Relaxed structures: Sn2Mo2S5Se3

Sheets with different numbers of (100) layers were taken from layered Sn2Mo2S5Se3, stacked as in the bulk. Indices refer to the conventional cell of the ordered crystal (Cm). Each sheet stands free in vacuum, and its atoms and in-plane lattice relaxed.

Sn2Mo2S5Se3 (Cm), relaxed in HSE06+D3 (VASP):
{"group": "Cm", "cell": {"a": 13.202, "b": 3.399, "c": 12.221, "beta": 104.32}, "sites": [["Mo", "2a", 0.0065, 0, 0.9836], ["Mo", "2a", 0.4616, 0, 0.768], ["S", "2a", 0.1087, 0.5, 0.9213], ["S", "2a", 0.1285, 0.5, 0.4373], ["S", "2a", 0.1654, 0, 0.1483], ["S", "2a", 0.3435, 0.5, 0.6792], ["S", "2a", 0.3652, 0, 0.419], ["Se", "2a", 0.0828, 0, 0.6974], ["Se", "2a", 0.3627, 0, 0.9139], ["Se", "2a", 0.417, 0.5, 0.1542], ["Sn", "2a", 0.0675, 0.5, 0.2294], ["Sn", "2a", 0.4947, 0.5, 0.4823]]}

Sn2Mo2S5Se3 (Cm), relaxed in rVV10 (our DFT code):
{"group": "Cm", "cell": {"a": 12.857, "b": 3.498, "c": 12.631, "beta": 105.26}, "sites": [["Mo", "2a", 0.0055, 0, 0.9836], ["Mo", "2a", 0.4561, 0, 0.7671], ["S", "2a", 0.1108, 0.5, 0.9213], ["S", "2a", 0.1403, 0.5, 0.4446], ["S", "2a", 0.1714, 0, 0.1441], ["S", "2a", 0.3333, 0.5, 0.6777], ["S", "2a", 0.3614, 0, 0.4171], ["Se", "2a", 0.0848, 0, 0.7003], ["Se", "2a", 0.3534, 0, 0.9115], ["Se", "2a", 0.4139, 0.5, 0.1494], ["Sn", "2a", 0.0744, 0.5, 0.2341], ["Sn", "2a", 0.4987, 0.5, 0.4832]]}

Sn2Mo2S5Se3 (Cm), relaxed in r2SCAN+D3(BJ)-ATM (our DFT code):
{"group": "Cm", "cell": {"a": 13.084, "b": 3.432, "c": 12.299, "beta": 104.41}, "sites": [["Mo", "2a", 0.0066, 0, 0.9844], ["Mo", "2a", 0.4599, 0, 0.767], ["S", "2a", 0.1093, 0.5, 0.9211], ["S", "2a", 0.1308, 0.5, 0.4374], ["S", "2a", 0.1691, 0, 0.1486], ["S", "2a", 0.3399, 0.5, 0.679], ["S", "2a", 0.3632, 0, 0.4203], ["Se", "2a", 0.0831, 0, 0.696], ["Se", "2a", 0.3605, 0, 0.9144], ["Se", "2a", 0.4167, 0.5, 0.1564], ["Sn", "2a", 0.0696, 0.5, 0.2289], ["Sn", "2a", 0.4953, 0.5, 0.4807]]}

A sheet of Sn2Mo2S5Se3 (Cm), 1 layer, relaxed in HSE06+D3 (VASP):
12
Lattice="12.2141 0 0 0 3.3988 0 0 0 17.1861" pbc="T T F"
S 3.394 0 6.564
Se 0.601 1.699 6.828
S 6.66 1.699 6.795
Se 10.056 0 7.504
Mo 2.711 1.699 8.082
Sn 6.307 0 8.445
Mo 0.218 0 8.669
Sn 9.64 1.699 9.429
Se 3.989 0 9.619
S 1.324 1.699 9.97
S 7.291 1.699 10.187
S 10.922 0 10.708

A sheet of Sn2Mo2S5Se3 (Cm), 1 layer, relaxed in rVV10 (our DFT code):
12
Lattice="12.5368 0 0 0 3.4819 0 0 0 17.1861" pbc="T T F"
S 3.507 0 6.511
Se 0.616 1.741 6.759
S 6.843 1.741 6.798
Se 10.344 0 7.495
Mo 2.785 1.741 8.035
Sn 6.471 0 8.487
Mo 0.221 0 8.647
Sn 9.854 1.741 9.479
Se 4.067 0 9.63
S 1.363 1.741 9.959
S 7.441 1.741 10.284
S 11.265 0 10.716

A sheet of Sn2Mo2S5Se3 (Cm), 1 layer, relaxed in r2SCAN+D3(BJ) (our DFT code):
12
Lattice="12.2497 0 0 0 3.426 0 0 0 17.1861" pbc="T T F"
S 3.41 0 6.542
Se 0.593 1.713 6.819
S 6.657 1.713 6.79
Se 10.046 0 7.496
Mo 2.733 1.713 8.069
Sn 6.354 0 8.459
Mo 0.203 0 8.667
Sn 9.691 1.713 9.433
Se 4.018 0 9.62
S 1.324 1.713 9.965
S 7.325 1.713 10.199
S 10.942 0 10.74

A sheet of Sn2Mo2S5Se3 (Cm), 1 layer, relaxed in r2SCAN+D3(BJ)-ATM (our DFT code):
12
Lattice="12.2592 0 0 0 3.4271 0 0 0 17.1861" pbc="T T F"
S 3.412 0 6.543
Se 0.595 1.714 6.819
S 6.661 1.714 6.791
Se 10.057 0 7.496
Mo 2.734 1.714 8.07
Sn 6.357 0 8.459
Mo 0.204 0 8.667
Sn 9.696 1.714 9.433
Se 4.021 0 9.62
S 1.325 1.714 9.965
S 7.331 1.714 10.199
S 10.951 0 10.737

A sheet of Sn2Mo2S5Se3 (Cm), 2 layers, relaxed in HSE06+D3 (VASP):
24
Lattice="12.2164 0 0 0 3.3995 0 0 0 23.3882" pbc="T T F"
S 3.426 0 6.477
Se 0.634 1.7 6.726
S 6.666 1.7 6.68
Se 10.091 0 7.385
Mo 2.736 1.7 7.995
Sn 6.316 0 8.333
Mo 0.242 0 8.564
Sn 9.647 1.7 9.304
Se 4.008 0 9.532
S 1.338 1.7 9.874
S 7.306 1.7 10.063
S 10.941 0 10.579
S 5.027 1.7 12.86
Se 2.22 0 13.111
S 8.286 0 13.152
Se 11.673 1.7 13.81
Mo 4.328 0 14.37
Sn 7.933 1.7 14.803
Mo 1.837 1.7 14.955
Sn 11.268 0 15.736
Se 5.591 1.7 15.921
S 2.941 0 16.256
S 8.922 0 16.532
S 0.345 1.7 17.006

A sheet of Sn2Mo2S5Se3 (Cm), 2 layers, relaxed in rVV10 (our DFT code):
24
Lattice="12.583 0 0 0 3.4887 0 0 0 23.3882" pbc="T T F"
S 3.535 0 6.523
Se 0.644 1.744 6.757
S 6.857 1.744 6.781
Se 10.42 0 7.476
Mo 2.809 1.744 8.043
Sn 6.5 0 8.475
Mo 0.241 0 8.642
Sn 9.893 1.744 9.453
Se 4.092 0 9.633
S 1.376 1.744 9.958
S 7.482 1.744 10.256
S 11.325 0 10.687
S 5.187 1.744 12.705
Se 2.298 0 12.946
S 8.55 0 13.062
Se 12.074 1.744 13.698
Mo 4.462 0 14.228
Mo 1.898 1.744 14.837
Sn 8.176 1.744 14.758
Sn 11.571 0 15.688
Se 5.737 1.744 15.829
S 3.04 0 16.148
S 9.148 0 16.536
S 0.422 1.744 16.909

A sheet of Sn2Mo2S5Se3 (Cm), 2 layers, relaxed in r2SCAN+D3(BJ) (our DFT code):
24
Lattice="12.2653 0 0 0 3.4274 0 0 0 23.3882" pbc="T T F"
S 3.442 0 6.516
S 6.669 1.714 6.736
Se 0.625 1.714 6.772
Se 10.094 0 7.438
Mo 2.754 1.714 8.039
Sn 6.361 0 8.405
Mo 0.227 0 8.618
Sn 9.696 1.714 9.369
Se 4.034 0 9.592
S 1.336 1.714 9.927
S 7.34 1.714 10.135
S 10.978 0 10.659
S 5.05 1.714 12.777
Se 2.223 0 13.041
S 8.304 0 13.088
Se 11.691 1.714 13.753
Mo 4.359 0 14.297
Sn 7.996 1.714 14.757
Mo 1.837 1.714 14.896
Sn 11.336 0 15.691
Se 5.635 1.714 15.859
S 2.955 0 16.194
S 8.97 0 16.488
S 0.344 1.714 16.98

A sheet of Sn2Mo2S5Se3 (Cm), 2 layers, relaxed in r2SCAN+D3(BJ)-ATM (our DFT code):
24
Lattice="12.2773 0 0 0 3.4291 0 0 0 23.3882" pbc="T T F"
S 3.451 0 6.486
Se 0.634 1.715 6.744
S 6.685 1.715 6.71
Se 10.116 0 7.414
Mo 2.765 1.715 8.009
Sn 6.377 0 8.379
Mo 0.237 0 8.59
Sn 9.715 1.715 9.345
Se 4.046 0 9.561
S 1.348 1.715 9.898
S 7.357 1.715 10.11
S 10.999 0 10.633
S 5.044 1.715 12.805
Se 2.217 0 13.071
S 8.302 0 13.111
Se 11.697 1.715 13.782
Mo 4.354 0 14.325
Sn 7.993 1.715 14.78
Mo 1.83 1.715 14.925
Sn 11.337 0 15.719
Se 5.632 1.715 15.886
S 2.95 0 16.222
S 8.969 0 16.512
S 0.335 1.715 17.007
